Computed properties of Sc8Se6Te5S (Pm)

This crystal was built from Sb4Se3Te3 (R-3m; itself made from Sb2Te3 by substitution) by replacing Sb by Sc, then replacing 16.7% of the Te by S in an ordered pattern.

How was it computed?
VASP relaxed the cell in HSE06+D3, with PBE PAW potentials (S, Sc_sv, Se, Te_GW), a 450 eV cutoff, Gaussian smearing of 0.02 eV, 25% exact exchange screened at 0.2 1/Å, and energies, forces and stresses corrected to twice the k-points along each axis by r2SCAN's change. A copy was also relaxed with r2SCAN+D3(BJ) (VASP).

Computing times, on virtual CPUs of a shared Intel Xeon server
Method | k-points | One run
HSE06+D3 (VASP) | 3×2×1 | 8 min on 16 CPUs
r2SCAN+D3(BJ) (VASP) | 6×3×1 | 5.7 min on 4 CPUs
HLE17 (VASP) | 6×3×1 | 51 min on 2 CPUs
HSE03 (VASP) | 3×2×1 | 4.9 min on 16 CPUs
One run is the wall time to compute the 20-atom cell from scratch, at fixed geometry with those k-points, plus any analysis of its bands, orbitals and charges, which differs between methods. Semilocal runs correct the energies, forces and stresses of HSE06+D3 (VASP) for a coarse k-mesh, and a single run's time leaves them out.

Spin-orbit coupling is left out of the properties listed below, though the crystal holds Te. The formation energy's elemental references include the S8 molecule. HSE06+D3 (VASP): In tests on layered crystals, this functional mostly had a layer's own lattice within 1%, but put the layers 2 to 3% too far apart. The HSE06+D3 k-mesh is coarse, which can put its gap about 0.1 eV off.

Where are the atoms?
The crystal is monoclinic (Pm). Its primitive cell in extended XYZ format, in Å:
20
Lattice="-3.9581 0 0 0 6.8436 0.0101 0 -2.3093 -19.7714" pbc="T T T"
Se -1.979 -1.185 -16.503
Se 0 2.244 -16.513
Se -1.979 5.694 -3.215
Se 0 2.275 -3.223
Se -1.979 -1.138 -9.928
Se 0 2.273 -9.96
Sc 0 4.553 -1.957
Sc -1.979 1.133 -1.965
Sc 0 4.543 -8.213
Sc -1.979 1.148 -8.232
Sc 0 -0.075 -11.676
Sc -1.979 3.494 -11.71
Sc 0 -0.044 -17.763
Sc -1.979 3.385 -17.768
S 0 4.557 -12.799
Te -1.979 1.14 -13.269
Te 0 4.527 -19.746
Te -1.979 1.1 -19.748
Te 0 -0.006 -6.611
Te -1.979 3.416 -6.587

What does the calculation predict?
Property | Method and value
Band gap (eV) | HSE06+D3 gives 1.18, r2SCAN+D3(BJ) gives 0.72
Formation energy (eV/atom) | r2SCAN+D3(BJ) gives −1.711
Volume per atom (Å³) | HSE06+D3 gives 26.77, r2SCAN+D3(BJ) gives 26.35

Rev-vdW-DF2 in the program VASP disagrees on the band gap, giving 0.34 eV.

What is known of its stability?
At 0 K, the machine-learned potential MACE-MPA-0+D3(BJ) finds no imaginary vibration in a supercell of 80 atoms. Its HSE06+D3 energy of mixing from Sc4Se3Te3 and Sc4Se3S3 in the R-3m structure is +3 meV/atom.